Relaxed structures: V3Mo2Pd

In V3Mo2Pd, one V atom in 12 (next to 4 Mo, 4 Pd and 6 V) was replaced by Ti, Fe or Nb. All runs used one cell of 24 atoms, in which the atoms and the lattice relaxed.

Ti substituting for V (next to 4 Mo, 4 Pd and 6 V) in V3Mo2Pd (P4/mmm), 1 in 12, relaxed in r2SCAN:
{"group": "I4mm", "cell": {"a": 6.169, "c": 18.218}, "sites": [["Mo", "8c", 0.2488, 0.2488, 0.5838], ["Mo", "8c", 0.2498, 0.2498, 0.9149], ["Pd", "8c", 0.2397, 0.2397, 0.7503], ["Ti", "2a", 0, 0, 0.1701], ["V", "2a", 0, 0, 0.002], ["V", "2a", 0, 0, 0.3389], ["V", "2a", 0, 0, 0.499], ["V", "2a", 0, 0, 0.657], ["V", "2a", 0, 0, 0.8409], ["V", "4b", 0, 0.5, 0.1602], ["V", "4b", 0, 0.5, 0.3384], ["V", "4b", 0, 0.5, 0.4996]]}

Ti substituting for V (next to 4 Mo, 4 Pd and 6 V) in V3Mo2Pd (P4/mmm), 1 in 12, relaxed in PBEsol:
{"group": "I4mm", "cell": {"a": 6.131, "c": 18.069}, "sites": [["Mo", "8c", 0.249, 0.249, 0.5838], ["Mo", "8c", 0.2498, 0.2498, 0.915], ["Pd", "8c", 0.2391, 0.2391, 0.7502], ["Ti", "2a", 0, 0, 0.1703], ["V", "2a", 0, 0, 0.002], ["V", "2a", 0, 0, 0.3383], ["V", "2a", 0, 0, 0.4987], ["V", "2a", 0, 0, 0.6567], ["V", "2a", 0, 0, 0.8414], ["V", "4b", 0, 0.5, 0.1603], ["V", "4b", 0, 0.5, 0.3384], ["V", "4b", 0, 0.5, 0.4996]]}

Fe substituting for V (next to 4 Mo, 4 Pd and 6 V) in V3Mo2Pd (P4/mmm), 1 in 12, spin-polarized, relaxed in r2SCAN:
{"group": "I4mm", "cell": {"a": 6.152, "c": 18.182}, "sites": [["Fe", "2a", 0, 0, 0.1648], ["Mo", "8c", 0.2497, 0.2497, 0.5849], ["Mo", "8c", 0.2498, 0.2498, 0.4156], ["Pd", "8c", 0.2457, 0.2457, 0.7508], ["V", "2a", 0, 0, 0.0012], ["V", "2a", 0, 0, 0.3348], ["V", "2a", 0, 0, 0.4971], ["V", "2a", 0, 0, 0.6574], ["V", "2a", 0, 0, 0.8391], ["V", "4b", 0, 0.5, 0.0003], ["V", "4b", 0, 0.5, 0.1617], ["V", "4b", 0, 0.5, 0.3382]]}

Fe substituting for V (next to 4 Mo, 4 Pd and 6 V) in V3Mo2Pd (P4/mmm), 1 in 12, spin-polarized, relaxed in PBEsol:
{"group": "I4mm", "cell": {"a": 6.106, "c": 17.992}, "sites": [["Fe", "2a", 0, 0, 0.1614], ["Mo", "8c", 0.2499, 0.2499, 0.5855], ["Mo", "8c", 0.2499, 0.2499, 0.4155], ["Pd", "8c", 0.2496, 0.2496, 0.2505], ["V", "2a", 0, 0, 0.0007], ["V", "2a", 0, 0, 0.3355], ["V", "2a", 0, 0, 0.4974], ["V", "2a", 0, 0, 0.6584], ["V", "2a", 0, 0, 0.8379], ["V", "4b", 0, 0.5, 0.0007], ["V", "4b", 0, 0.5, 0.1621], ["V", "4b", 0, 0.5, 0.3384]]}

Nb substituting for V (next to 4 Mo, 4 Pd and 6 V) in V3Mo2Pd (P4/mmm), 1 in 12, relaxed in r2SCAN:
{"group": "I4mm", "cell": {"a": 6.189, "c": 18.214}, "sites": [["Mo", "8c", 0.2481, 0.2481, 0.5835], ["Mo", "8c", 0.25, 0.25, 0.4149], ["Nb", "2a", 0, 0, 0.1702], ["Pd", "8c", 0.2325, 0.2325, 0.7506], ["V", "2a", 0, 0, 0.0019], ["V", "2a", 0, 0, 0.3374], ["V", "2a", 0, 0, 0.498], ["V", "2a", 0, 0, 0.6567], ["V", "2a", 0, 0, 0.8429], ["V", "4b", 0, 0.5, 0.1608], ["V", "4b", 0, 0.5, 0.3382], ["V", "4b", 0, 0.5, 0.4994]]}

Nb substituting for V (next to 4 Mo, 4 Pd and 6 V) in V3Mo2Pd (P4/mmm), 1 in 12, relaxed in PBEsol:
{"group": "I4mm", "cell": {"a": 6.151, "c": 18.066}, "sites": [["Mo", "8c", 0.2483, 0.2483, 0.5834], ["Mo", "8c", 0.2499, 0.2499, 0.4149], ["Nb", "2a", 0, 0, 0.1708], ["Pd", "8c", 0.2319, 0.2319, 0.7506], ["V", "2a", 0, 0, 0.0021], ["V", "2a", 0, 0, 0.3364], ["V", "2a", 0, 0, 0.4976], ["V", "2a", 0, 0, 0.6561], ["V", "2a", 0, 0, 0.8437], ["V", "4b", 0, 0.5, 0.1609], ["V", "4b", 0, 0.5, 0.3382], ["V", "4b", 0, 0.5, 0.4995]]}
